Orthorhombic HfZr2TiCN3 from first principles

HfZr2TiCN3 was derived from HfZr2TiN4 (Pmm2; itself made from HfTiN2 by substitution) by replacing 25% of the N by C in an ordered pattern.

VASP relaxed the cell in r2SCAN, with PBE PAW potentials (C, N, Ti_sv, Zr_sv, Hf_pv), a 520 eV cutoff, Gaussian smearing of 0.1 eV. A copy was also relaxed with PBEsol (VASP) and the machine-learned potential PET-OMat-S.

Computing times, on virtual CPUs of a shared Intel Xeon server
Method | k-points | One run
r2SCAN (VASP) | 6×6×6 | 3.5 min on 6 CPUs
PBEsol (VASP) | 6×6×6 | 5.2 min on 2 CPUs
LAK (VASP) | 6×6×6 | 12 min on 2 CPUs
PET-OMat-S | n/a | under 1 s on 1 CPU
One run is the wall time to compute the 16-atom cell from scratch, at fixed geometry with those k-points, plus any analysis of its bands, orbitals and charges, which differs between methods.

The formation energy's elemental references include diamond-cubic C. The density of states is a broadened average over interpolated bands, and can be 20% or more from the value at the Fermi level itself.

data_HfZr2TiCN3
_symmetry_space_group_name_H-M 'Fmm2'
_symmetry_Int_Tables_number 42
_cell_length_a 6.383
_cell_length_b 9.087
_cell_length_c 12.763
_cell_angle_alpha 90
_cell_angle_beta 90
_cell_angle_gamma 90
loop_
_atom_site_label
_atom_site_fract_x
_atom_site_fract_y
_atom_site_fract_z
C1 0 0 0.7549
N1 0 0 0.2549
N2 0.25 0.25 0.3715
N3 0 0 0.9947
C2 0 0 0.4947
N4 0.25 0.25 0.1287
Ti1 0.25 0 0.3761
Zr1 0.252 0 0.1243
Zr2 0 0.2483 0.4967
Hf1 0 0.252 0.2532

Property | r2SCAN | PBEsol | PET-OMat-S
Formation energy (eV/atom) | −1.773 | −1.715 | −1.592
Volume per atom (Å³) | 11.57 | 11.33 | 11.65
Bulk modulus (GPa) | n/a | n/a | 238
Density of states within 0.4 eV of E_F (states/eV per atom) | 0.32 | 0.32 | n/a

It has no band gap in r2SCAN, and the states at the Fermi level are mainly Ti d and Zr d.

At 0 K, PET-OMat-S finds no imaginary vibration in a supercell of 64 atoms. Its r2SCAN energy of mixing from HfZr2TiN4 and HfZr2TiC4 in the Pmm2 structure is −41 meV/atom.